Crystal record: ZnHg4S2Se3 (I-4m2)

ZnHg4S2Se3 was modelled from CdHg4S2Se3 (I-4m2; itself made from CdHg4Se5 by substitution) by replacing Cd by Zn.

The geometry is from r2SCAN (VASP, 450 eV cutoff) under symmetry constraints. Single-point runs followed with the hybrid HSE06 (VASP). Values from PBEsol (VASP) and the machine-learned potential SevenNet-l3i5 follow a separate relaxation.

Computing times, on virtual CPUs of a shared Intel Xeon server
Method | k-points | One run
r2SCAN (VASP) | 8×8×8 | 3.7 min on 16 CPUs
PBEsol (VASP) | 8×8×8 | 2.7 min on 2 CPUs
MVS (VASP) | 8×8×8 | 5.4 min on 6 CPUs
HSE06 (VASP) | 4×4×4 | 20 min on 16 CPUs
SevenNet-l3i5 | n/a | under 1 s on 1 CPU
One run is the wall time to compute the 10-atom cell from scratch, at fixed geometry with those k-points, plus any analysis of its bands, orbitals and charges, which differs between methods.

Spin-orbit coupling is left out of the properties listed below, though the crystal holds Hg. The formation energy's elemental references include the S8 molecule.

Band gap (eV): r2SCAN gives 0.00, HSE06 gives 0.28, PBEsol gives 0.00
Formation energy (eV/atom): r2SCAN gives −0.352, PBEsol gives −0.291, SevenNet-l3i5 gives −0.293
Volume per atom (Å³): r2SCAN gives 26.67, PBEsol gives 26.09, SevenNet-l3i5 gives 27.67
Bulk modulus (GPa): SevenNet-l3i5 gives 48

It has no band gap in r2SCAN. MVS in the program VASP disagrees on the band gap, giving 0.79 eV.

At 0 K, SevenNet-l3i5 finds no imaginary vibration in a supercell of 40 atoms.

The crystal is tetragonal (I-4m2). Its primitive cell in POSCAR format:
ZnHg4S2Se3
1.0
0 -4.1956 0
4.1956 0 0
2.0978 -2.0978 15.1517
S Se Zn Hg
2 3 1 4
Direct
0.9619 0.4619 0.0761
0.5381 0.0381 0.9239
0.75 0.25 0.5
0.3583 0.8583 0.2834
0.1417 0.6417 0.7166
0.5 0.5 0
0.0875 0.0875 0.8251
0.6958 0.6958 0.6084
0.3042 0.3042 0.3916
0.9125 0.9125 0.1749

Zn has 4 S at 2.39 Å.